Relaxed structures: Sc4RhCo2Zn

In Sc4RhCo2Zn, every Zn atom was replaced by Mg, Ag, Cd or Hg. Each began in the structure of Sc4RhCo2Zn, and the atoms and the lattice relaxed within its symmetry.

Sc4RhCo2Zn (R-3m), relaxed in r2SCAN (doubtful: a missing or small moment may come from starting with too little spin, or none):
{"group": "R-3m", "cell": {"a": 4.494, "c": 22.176}, "sites": [["Co", "6c", 0, 0, 0.2498], ["Rh", "3a", 0, 0, 0], ["Sc", "6c", 0, 0, 0.1229], ["Sc", "6c", 0, 0, 0.3737], ["Zn", "3b", 0, 0, 0.5]]}

Sc4RhCo2Zn (R-3m), relaxed in PBEsol:
{"group": "R-3m", "cell": {"a": 4.457, "c": 22.006}, "sites": [["Co", "6c", 0, 0, 0.2499], ["Rh", "3a", 0, 0, 0], ["Sc", "6c", 0, 0, 0.1227], ["Sc", "6c", 0, 0, 0.3737], ["Zn", "3b", 0, 0, 0.5]]}

Sc4RhCo2Zn (R-3m), relaxed in HSE06 (doubtful: a missing or small moment may come from starting with too little spin, or none):
{"group": "R-3m", "cell": {"a": 4.498, "c": 22.194}, "sites": [["Co", "6c", 0, 0, 0.2503], ["Rh", "3a", 0, 0, 0], ["Sc", "6c", 0, 0, 0.1226], ["Sc", "6c", 0, 0, 0.3736], ["Zn", "3b", 0, 0, 0.5]]}

Sc4RhCo2Mg (R-3m), relaxed in PBEsol:
{"group": "R-3m", "cell": {"a": 4.507, "c": 22.488}, "sites": [["Co", "6c", 0, 0, 0.2494], ["Mg", "3b", 0, 0, 0.5], ["Rh", "3a", 0, 0, 0], ["Sc", "6c", 0, 0, 0.1182], ["Sc", "6c", 0, 0, 0.3707]]}

Sc4RhCo2Mg (R-3m), relaxed in HSE06 (doubtful: a missing or small moment may come from starting with too little spin, or none):
{"group": "R-3m", "cell": {"a": 4.536, "c": 22.666}, "sites": [["Co", "6c", 0, 0, 0.2503], ["Mg", "3b", 0, 0, 0.5], ["Rh", "3a", 0, 0, 0], ["Sc", "6c", 0, 0, 0.1186], ["Sc", "6c", 0, 0, 0.3713]]}

Sc4RhCo2Ag (R-3m), relaxed in PBEsol:
{"group": "R-3m", "cell": {"a": 4.501, "c": 22.112}, "sites": [["Ag", "3b", 0, 0, 0.5], ["Co", "6c", 0, 0, 0.251], ["Rh", "3a", 0, 0, 0], ["Sc", "6c", 0, 0, 0.121], ["Sc", "6c", 0, 0, 0.3721]]}

Sc4RhCo2Ag (R-3m), relaxed in HSE06 (doubtful: a missing or small moment may come from starting with too little spin, or none):
{"group": "R-3m", "cell": {"a": 4.535, "c": 22.39}, "sites": [["Ag", "3b", 0, 0, 0.5], ["Co", "6c", 0, 0, 0.2516], ["Rh", "3a", 0, 0, 0], ["Sc", "6c", 0, 0, 0.1207], ["Sc", "6c", 0, 0, 0.3723]]}

Sc4RhCo2Cd (R-3m), spin-polarized, relaxed in PBEsol:
{"group": "R-3m", "cell": {"a": 4.525, "c": 22.461}, "sites": [["Cd", "3b", 0, 0, 0.5], ["Co", "6c", 0, 0, 0.2511], ["Rh", "3a", 0, 0, 0], ["Sc", "6c", 0, 0, 0.1182], ["Sc", "6c", 0, 0, 0.3708]]}

Sc4RhCo2Cd (R-3m), spin-polarized, relaxed in HSE06 (doubtful):
{"group": "R-3m", "cell": {"a": 4.683, "c": 22.972}, "sites": [["Cd", "3b", 0, 0, 0.5], ["Co", "6c", 0, 0, 0.2489], ["Rh", "3a", 0, 0, 0], ["Sc", "6c", 0, 0, 0.1165], ["Sc", "6c", 0, 0, 0.369]]}

Sc4RhCo2Hg (R-3m), spin-polarized, relaxed in HSE06 (doubtful):
{"group": "R-3m", "cell": {"a": 4.677, "c": 22.849}, "sites": [["Co", "6c", 0, 0, 0.2493], ["Hg", "3b", 0, 0, 0.5], ["Rh", "3a", 0, 0, 0], ["Sc", "6c", 0, 0, 0.1174], ["Sc", "6c", 0, 0, 0.3695]]}

Sc4RhCo2Mg (R-3m), held on the lattice of Sc4RhCo2Zn, relaxed in r2SCAN:
{"group": "R-3m", "cell": {"a": 4.494, "c": 22.177}, "sites": [["Co", "6c", 0, 0, 0.249], ["Mg", "3b", 0, 0, 0.5], ["Rh", "3a", 0, 0, 0], ["Sc", "6c", 0, 0, 0.1197], ["Sc", "6c", 0, 0, 0.3711]]}

Sc4RhCo2Mg (R-3m), held on the lattice of Sc4RhCo2Zn, relaxed in PBEsol:
{"group": "R-3m", "cell": {"a": 4.457, "c": 22.005}, "sites": [["Co", "6c", 0, 0, 0.249], ["Mg", "3b", 0, 0, 0.5], ["Rh", "3a", 0, 0, 0], ["Sc", "6c", 0, 0, 0.1195], ["Sc", "6c", 0, 0, 0.371]]}

Sc4RhCo2Mg (R-3m), held on the lattice of Sc4RhCo2Zn, relaxed in HSE06:
{"group": "R-3m", "cell": {"a": 4.498, "c": 22.196}, "sites": [["Co", "6c", 0, 0, 0.2498], ["Mg", "3b", 0, 0, 0.5], ["Rh", "3a", 0, 0, 0], ["Sc", "6c", 0, 0, 0.1198], ["Sc", "6c", 0, 0, 0.3715]]}
